Computed properties of MgCdB4 (Fmmm)

MgCdB4 was derived from MgB2 (P6/mmm) by replacing 50% of the Mg by Cd in an ordered pattern, then rearranging the Mg and Cd atoms into a pattern of space group Fmmm.

How was it computed?
We optimised the atoms and lattice with plane-wave r2SCAN in VASP, keeping the symmetry. For comparison we relaxed it with PBEsol (GPAW) and the machine-learned potential PET-MAD-S 1.6.

Computing times, on virtual CPUs of a shared Intel Xeon server
Method | k-points | One run
r2SCAN (VASP) | 6×6×6 | not given
PBEsol (GPAW) | 6×6×6 | 4.8 min on 8 CPUs
r2SCAN-L (VASP) | 6×6×6 | not given
r2SCAN+D4 (VASP) | 6×6×6 | not given
PET-MAD-S 1.6 | n/a | under 1 s on 1 CPU
One run is the wall time to compute the 24-atom cell from scratch, at fixed geometry with those k-points, plus any analysis of its bands, orbitals and charges, which differs between methods.

Optical values are for the mean permittivity over polarisations, from direct transitions, broadened by 0.1 eV or more, and lack excitons, local fields and phonons. They have a k-mesh of their own (8×8×8), which can leave them a few per cent off. Free electrons have Gaussian fillings of 0.2 eV here, and an assumed damping of 0.1 eV. In tests on known metals, the reflectance of orange or red light was typically 5 points off, but up to 30 in coloured ones such as copper and gold. In tests on known crystals, the index and extinction at 193 nm were typically 0.1 off, and at times 0.6.

Where are the atoms?
data_MgCdB4
_symmetry_space_group_name_H-M 'Fmmm'
_symmetry_Int_Tables_number 69
_cell_length_a 7.378
_cell_length_b 10.785
_cell_length_c 12.447
_cell_angle_alpha 90
_cell_angle_beta 90
_cell_angle_gamma 90
loop_
_atom_site_label
_atom_site_fract_x
_atom_site_fract_y
_atom_site_fract_z
B1 0.2671 0.0847 0
B2 0.25 0.0825 0.25
B3 0.2579 0.1664 0.1238
Mg1 0 0 0.3748
Cd1 0 0 0.1201
Mg2 0 0.2484 0
Cd2 0 0.25 0.25

What does the calculation predict?
Property | Method and value
Formation energy (eV/atom) | r2SCAN gives 0.173, PBEsol gives 0.187, PET-MAD-S 1.6 gives 0.131
Volume per atom (Å³) | r2SCAN gives 10.32, PBEsol gives 10.12, PET-MAD-S 1.6 gives 10.23
Reflectance at 589 nm (%) | r2SCAN gives 64.6, PBEsol gives 69.1
Refractive index at 589 nm | r2SCAN gives 1.21, PBEsol gives 1.02
Extinction coefficient at 193 nm | r2SCAN gives 1.03, PBEsol gives 1.59

It has no band gap in r2SCAN, and the states at the Fermi level are mainly B p.

What is known of its stability?
At 0 K, PET-MAD-S 1.6 finds no imaginary vibration at the zone centre. In r2SCAN it is unstable against its elements.